Relaxed structures: TaN

The crystal structure of TaN was changed from WC type to P-62m, wurtzite or zinc blende. The composition was held, and the atoms and the lattice relaxed within each structure's symmetry.

TaN (P63mc), unstable to distortion according to a learned potential, relaxed in TPSS (VASP):
{"group": "P6_3mc", "cell": {"a": 3.131, "c": 6.156}, "sites": [["N", "2b", "1/3", "2/3", 0.3528], ["Ta", "2b", "1/3", "2/3", 0.0322]]}

TaN (F-43m), unstable to distortion according to a learned potential, relaxed in r2SCAN (VASP):
{"group": "F-43m", "cell": {"a": 4.74}, "sites": [["N", "4d", 0.25, 0.25, 0.75], ["Ta", "4a", 0, 0, 0]]}

TaN (F-43m), unstable to distortion according to a learned potential, relaxed in LDA (ABINIT):
{"group": "F-43m", "cell": {"a": 4.673}, "sites": [["N", "4d", 0.25, 0.25, 0.75], ["Ta", "4a", 0, 0, 0]]}

TaN (F-43m), unstable to distortion according to a learned potential, relaxed in TPSS (VASP):
{"group": "F-43m", "cell": {"a": 4.755}, "sites": [["N", "4d", 0.25, 0.25, 0.75], ["Ta", "4a", 0, 0, 0]]}
